Relaxed structures: CsLaS2

In CsLaS2, every Cs atom was replaced by Li or Rb. Each began in the structure of CsLaS2, and the atoms and the lattice relaxed within its symmetry.

CsLaS2 (R3m), relaxed in r2SCAN (VASP):
{"group": "R3m", "cell": {"a": 4.316, "c": 24.501}, "sites": [["Cs", "3a", 0, 0, 0.0002], ["La", "3a", 0, 0, 0.1689], ["S", "3a", 0, 0, 0.565], ["S", "3a", 0, 0, 0.7735]]}

CsLaS2 (R3m), relaxed in PBEsol (VASP):
{"group": "R3m", "cell": {"a": 4.266, "c": 24.025}, "sites": [["Cs", "3a", 0, 0, 0.0002], ["La", "3a", 0, 0, 0.1689], ["S", "3a", 0, 0, 0.5654], ["S", "3a", 0, 0, 0.7731]]}

CsLaS2 (R3m), relaxed in rSCAN (VASP):
{"group": "R3m", "cell": {"a": 4.313, "c": 24.461}, "sites": [["Cs", "3a", 0, 0, 0.0002], ["La", "3a", 0, 0, 0.1689], ["S", "3a", 0, 0, 0.565], ["S", "3a", 0, 0, 0.7735]]}

CsLaS2 (R3m), relaxed in vdW-DF-C09 (SIESTA):
{"group": "R3m", "cell": {"a": 4.263, "c": 24.053}, "sites": [["Cs", "3a", 0, 0, 0.0003], ["La", "3a", 0, 0, 0.1689], ["S", "3a", 0, 0, 0.5667], ["S", "3a", 0, 0, 0.7717]]}

LiLaS2 (R3m), unstable to distortion according to a learned potential, relaxed in PBEsol (VASP):
{"group": "R3m", "cell": {"a": 4.066, "c": 19.86}, "sites": [["La", "3a", 0, 0, 0.171], ["Li", "3a", 0, 0, 0.9895], ["S", "3a", 0, 0, 0.5882], ["S", "3a", 0, 0, 0.7589]]}

LiLaS2 (R3m), unstable to distortion according to a learned potential, relaxed in rSCAN (VASP):
{"group": "R3m", "cell": {"a": 4.115, "c": 20.29}, "sites": [["La", "3a", 0, 0, 0.1711], ["Li", "3a", 0, 0, 0.9868], ["S", "3a", 0, 0, 0.5883], ["S", "3a", 0, 0, 0.7614]]}

LiLaS2 (R3m), unstable to distortion according to a learned potential, relaxed in vdW-DF-C09 (SIESTA):
{"group": "R3m", "cell": {"a": 4.075, "c": 19.983}, "sites": [["La", "3a", 0, 0, 0.1707], ["Li", "3a", 0, 0, 0.9924], ["S", "3a", 0, 0, 0.5877], ["S", "3a", 0, 0, 0.7567]]}

RbLaS2 (R3m), relaxed in r2SCAN (VASP):
{"group": "R3m", "cell": {"a": 4.286, "c": 23.426}, "sites": [["La", "3a", 0, 0, 0.1691], ["Rb", "3a", 0, 0, 0.9998], ["S", "3a", 0, 0, 0.5687], ["S", "3a", 0, 0, 0.77]]}

RbLaS2 (R3m), relaxed in PBEsol (VASP):
{"group": "R3m", "cell": {"a": 4.239, "c": 23.076}, "sites": [["La", "3a", 0, 0, 0.8309], ["Rb", "3a", 0, 0, 0.0002], ["S", "3a", 0, 0, 0.2301], ["S", "3a", 0, 0, 0.4312]]}

RbLaS2 (R3m), relaxed in rSCAN (VASP):
{"group": "R3m", "cell": {"a": 4.282, "c": 23.388}, "sites": [["La", "3a", 0, 0, 0.1691], ["Rb", "3a", 0, 0, 0.9998], ["S", "3a", 0, 0, 0.5687], ["S", "3a", 0, 0, 0.77]]}

RbLaS2 (R3m), relaxed in vdW-DF-C09 (SIESTA):
{"group": "R3m", "cell": {"a": 4.241, "c": 23.103}, "sites": [["La", "3a", 0, 0, 0.8308], ["Rb", "3a", 0, 0, 0.0001], ["S", "3a", 0, 0, 0.2315], ["S", "3a", 0, 0, 0.43]]}

RbLaS2 (R3m), held on the lattice of CsLaS2, relaxed in r2SCAN (VASP):
{"group": "R3m", "cell": {"a": 4.316, "c": 24.501}, "sites": [["La", "3a", 0, 0, 0.1692], ["Rb", "3a", 0, 0, 0.9992], ["S", "3a", 0, 0, 0.567], ["S", "3a", 0, 0, 0.7722]]}

RbLaS2 (R3m), held on the lattice of CsLaS2, relaxed in PBEsol (VASP):
{"group": "R3m", "cell": {"a": 4.266, "c": 24.025}, "sites": [["La", "3a", 0, 0, 0.1692], ["Rb", "3a", 0, 0, 0.9992], ["S", "3a", 0, 0, 0.5673], ["S", "3a", 0, 0, 0.772]]}

RbLaS2 (R3m), held on the lattice of CsLaS2, relaxed in rSCAN (VASP):
{"group": "R3m", "cell": {"a": 4.313, "c": 24.462}, "sites": [["La", "3a", 0, 0, 0.8308], ["Rb", "3a", 0, 0, 0.0008], ["S", "3a", 0, 0, 0.2277], ["S", "3a", 0, 0, 0.433]]}

RbLaS2 (R3m), held on the lattice of CsLaS2, relaxed in vdW-DF-C09 (SIESTA):
{"group": "R3m", "cell": {"a": 4.263, "c": 24.056}, "sites": [["La", "3a", 0, 0, 0.8308], ["Rb", "3a", 0, 0, 0.0005], ["S", "3a", 0, 0, 0.2297], ["S", "3a", 0, 0, 0.4314]]}
